Relaxed structures: In2Ga3Al3Sb8

One point defect at a time was put into In2Ga3Al3Sb8: In-on-Al antisite (site 2 of 3); Ga-on-In antisite (site 1 of 2). The perfect cell has 32 atoms. Its lattice was held, and the atoms relaxed.

In2Ga3Al3Sb8 (P1), relaxed in HSE06:
32
Lattice="0 -8.8118 0 1.9455 4.4059 -7.3862 13.0698 2.2029 7.3866" pbc="T T T"
Sb 4.216 -2.203 -5.585
Sb 4.216 2.202 -5.585
In 4.801 -4.406 -3.998
In 4.801 0 -3.998
Sb 7.525 0 -3.297
Sb 7.525 4.406 -3.297
Sb 3.22 -4.406 -1.683
Sb 3.22 0 -1.683
Al 7.655 -4.406 -0.618
Al 7.655 0 -0.618
Al 3.855 -6.609 -0.307
Al 3.855 -2.203 -0.307
Sb 10.259 0 -0.022
Sb 10.259 4.406 -0.022
Sb 6.468 -2.203 0.39
Sb 6.468 2.203 0.39
Al 14.693 0 1.206
Al 14.693 4.406 1.206
In 10.901 -2.203 1.549
In 10.901 2.203 1.549
Sb 13.612 -2.203 2.285
Sb 13.612 2.203 2.285
Ga 6.721 -6.609 3.079
Ga 6.721 -2.203 3.079
Sb 9.288 -2.203 3.833
Sb 9.288 2.203 3.833
Ga 13.703 -2.203 4.967
Ga 13.703 2.203 4.967
Ga 9.863 -4.406 5.222
Ga 9.863 0 5.222
Sb 12.468 -4.406 5.91
Sb 12.468 0 5.91

A neutral In-on-Al antisite (site 2 of 3) in In2Ga3Al3Sb8 (P1), 32-atom cell, relaxed in HSE06:
32
Lattice="0 -8.8118 0 1.9455 4.4059 -7.3862 13.0698 2.2029 7.3866" pbc="T T T"
In 1.637 2.206 -6.187
Sb 4.213 -2.207 -5.589
Sb 4.345 2.206 -5.545
In 4.819 -4.382 -3.973
In 4.805 -0.025 -3.981
Sb 7.524 -0.009 -3.293
Sb 7.539 4.415 -3.287
Sb 3.214 -4.404 -1.677
Sb 3.214 -0.003 -1.676
Al 7.679 -4.41 -0.613
Al 7.657 0.004 -0.622
Al 3.857 -6.608 -0.308
Al 3.889 -2.205 -0.316
Sb 10.252 0.002 -0.034
Sb 10.279 4.403 -0.017
Sb 6.491 -2.205 0.381
Sb 6.469 2.206 0.387
Al 14.692 -0.002 1.206
In 10.871 -2.19 1.55
In 10.885 2.19 1.551
Sb 13.56 -2.127 2.32
Sb 13.571 2.129 2.321
Ga 6.72 -6.605 3.075
Ga 6.697 -2.207 3.072
Sb 9.259 -2.211 3.827
Sb 9.276 2.21 3.828
Ga 13.701 -2.2 4.969
Ga 13.7 2.201 4.971
Ga 9.863 -4.404 5.218
Ga 9.836 -0.002 5.196
Sb 12.444 -0.001 5.812
Sb 12.467 -4.405 5.91

A neutral In-on-Al antisite (site 2 of 3) in In2Ga3Al3Sb8 (P1), 32-atom cell, relaxed in PBEsol:
32
Lattice="0 -8.7842 -0.0001 1.9386 4.392 -7.3533 13.0183 2.1962 7.3525" pbc="T T T"
In 1.627 2.202 -6.165
Sb 4.195 -2.204 -5.569
Sb 4.327 2.198 -5.516
In 4.797 -4.367 -3.951
In 4.78 -0.03 -3.961
Sb 7.493 -0.009 -3.285
Sb 7.512 4.403 -3.278
Sb 3.194 -4.39 -1.665
Sb 3.194 -0.004 -1.664
Al 7.655 -4.396 -0.61
Al 7.632 0.006 -0.62
Al 3.851 -6.588 -0.309
Al 3.879 -2.198 -0.314
Sb 10.221 0.001 -0.039
Sb 10.249 4.388 -0.017
Sb 6.472 -2.198 0.379
Sb 6.45 2.2 0.387
Al 14.629 -0.001 1.196
In 10.831 -2.184 1.547
In 10.849 2.181 1.547
Sb 13.508 -2.12 2.316
Sb 13.524 2.126 2.317
Ga 6.692 -6.583 3.059
Ga 6.664 -2.199 3.055
Sb 9.214 -2.204 3.811
Sb 9.235 2.203 3.811
Ga 13.645 -2.194 4.952
Ga 13.644 2.196 4.954
Ga 9.826 -4.39 5.187
Ga 9.795 -0.003 5.167
Sb 12.39 0 5.775
Sb 12.413 -4.39 5.875

A neutral In-on-Al antisite (site 2 of 3) in In2Ga3Al3Sb8 (P1), 32-atom cell, relaxed in r2SCAN:
32
Lattice="0 -8.8195 0 1.9451 4.4097 -7.3798 13.0916 2.2049 7.3867" pbc="T T T"
In 1.636 2.209 -6.182
Sb 4.214 -2.209 -5.586
Sb 4.348 2.207 -5.537
In 4.825 -4.385 -3.967
In 4.812 -0.026 -3.974
Sb 7.536 -0.009 -3.291
Sb 7.552 4.419 -3.285
Sb 3.211 -4.407 -1.673
Sb 3.211 -0.004 -1.671
Al 7.694 -4.413 -0.609
Al 7.672 0.004 -0.618
Al 3.864 -6.614 -0.307
Al 3.894 -2.206 -0.314
Sb 10.269 0.002 -0.032
Sb 10.296 4.407 -0.015
Sb 6.5 -2.207 0.382
Sb 6.478 2.208 0.389
Al 14.713 -0.002 1.212
In 10.891 -2.193 1.556
In 10.905 2.192 1.556
Sb 13.581 -2.128 2.328
Sb 13.592 2.13 2.329
Ga 6.734 -6.611 3.075
Ga 6.709 -2.209 3.072
Sb 9.27 -2.212 3.831
Sb 9.287 2.212 3.832
Ga 13.721 -2.202 4.974
Ga 13.72 2.203 4.976
Ga 9.88 -4.408 5.217
Ga 9.853 -0.002 5.195
Sb 12.46 -0.001 5.807
Sb 12.483 -4.408 5.907

A neutral Ga-on-In antisite (site 1 of 2) in In2Ga3Al3Sb8 (P1), 32-atom cell, relaxed in HSE06:
32
Lattice="0 -8.8118 0 1.9455 4.4059 -7.3862 13.0698 2.2029 7.3866" pbc="T T T"
Al 1.644 -2.216 -6.171
Al 1.655 2.217 -6.165
Sb 4.244 -2.282 -5.524
Sb 4.254 2.281 -5.52
Ga 4.795 -4.404 -4.009
In 4.798 -0.003 -3.999
Sb 7.523 -0.002 -3.295
Sb 7.401 4.408 -3.325
Ga 0.669 -4.408 -2.433
Sb 3.29 -4.407 -1.762
Sb 3.219 0 -1.682
Al 7.628 -4.407 -0.639
Al 7.657 0.002 -0.618
Al 3.854 -6.612 -0.304
Al 3.855 -2.2 -0.305
Sb 10.262 0.003 -0.021
Sb 10.242 4.402 -0.041
Sb 6.467 -2.2 0.391
Sb 6.466 2.201 0.393
In 10.874 -2.211 1.546
In 10.903 2.21 1.549
Sb 13.592 -2.205 2.276
Sb 13.629 2.206 2.277
Ga 6.698 -6.625 3.085
Ga 6.686 -2.187 3.084
Sb 9.267 -2.194 3.836
Sb 9.282 2.194 3.836
Ga 13.705 2.205 4.962
Ga 9.863 -4.403 5.221
Ga 9.884 -0.003 5.229
Sb 12.483 -4.398 5.912
Sb 12.496 -0.007 5.919

A neutral Ga-on-In antisite (site 1 of 2) in In2Ga3Al3Sb8 (P1), 32-atom cell, relaxed in PBEsol:
32
Lattice="0 -8.7842 -0.0001 1.9386 4.392 -7.3533 13.0183 2.1962 7.3525" pbc="T T T"
Al 1.631 -2.21 -6.145
Al 1.645 2.211 -6.139
Sb 4.225 -2.279 -5.499
Sb 4.237 2.277 -5.494
Ga 4.775 -4.39 -3.991
In 4.776 -0.004 -3.981
Sb 7.496 -0.002 -3.287
Sb 7.369 4.395 -3.315
Ga 0.668 -4.394 -2.419
Sb 3.277 -4.393 -1.758
Sb 3.201 0 -1.673
Al 7.601 -4.393 -0.636
Al 7.63 0.003 -0.616
Al 3.842 -6.589 -0.302
Al 3.844 -2.195 -0.305
Sb 10.23 0.004 -0.023
Sb 10.21 4.386 -0.046
Sb 6.447 -2.192 0.393
Sb 6.445 2.194 0.395
In 10.83 -2.206 1.54
In 10.864 2.204 1.545
Sb 13.537 -2.198 2.271
Sb 13.578 2.2 2.273
Ga 6.67 -6.606 3.071
Ga 6.656 -2.178 3.07
Sb 9.224 -2.186 3.821
Sb 9.242 2.186 3.821
Ga 13.648 2.199 4.943
Ga 9.824 -4.389 5.191
Ga 9.85 -0.004 5.199
Sb 12.43 -4.383 5.877
Sb 12.447 -0.008 5.885

A neutral Ga-on-In antisite (site 1 of 2) in In2Ga3Al3Sb8 (P1), 32-atom cell, relaxed in r2SCAN:
32
Lattice="0 -8.8195 0 1.9451 4.4097 -7.3798 13.0916 2.2049 7.3867" pbc="T T T"
Al 1.644 -2.219 -6.164
Al 1.656 2.219 -6.159
Sb 4.247 -2.287 -5.517
Sb 4.257 2.285 -5.513
Ga 4.801 -4.408 -4.004
In 4.805 -0.003 -3.993
Sb 7.536 -0.002 -3.293
Sb 7.408 4.412 -3.323
Ga 0.669 -4.412 -2.43
Sb 3.291 -4.41 -1.761
Sb 3.216 0.001 -1.679
Al 7.641 -4.411 -0.634
Al 7.672 0.002 -0.613
Al 3.86 -6.618 -0.302
Al 3.861 -2.201 -0.303
Sb 10.279 0.003 -0.018
Sb 10.258 4.405 -0.04
Sb 6.477 -2.201 0.394
Sb 6.475 2.202 0.396
In 10.892 -2.213 1.551
In 10.922 2.212 1.554
Sb 13.613 -2.207 2.282
Sb 13.651 2.208 2.284
Ga 6.709 -6.632 3.085
Ga 6.697 -2.188 3.084
Sb 9.277 -2.195 3.841
Sb 9.293 2.195 3.84
Ga 13.724 2.207 4.965
Ga 9.879 -4.407 5.22
Ga 9.901 -0.003 5.228
Sb 12.5 -4.402 5.909
Sb 12.514 -0.007 5.916
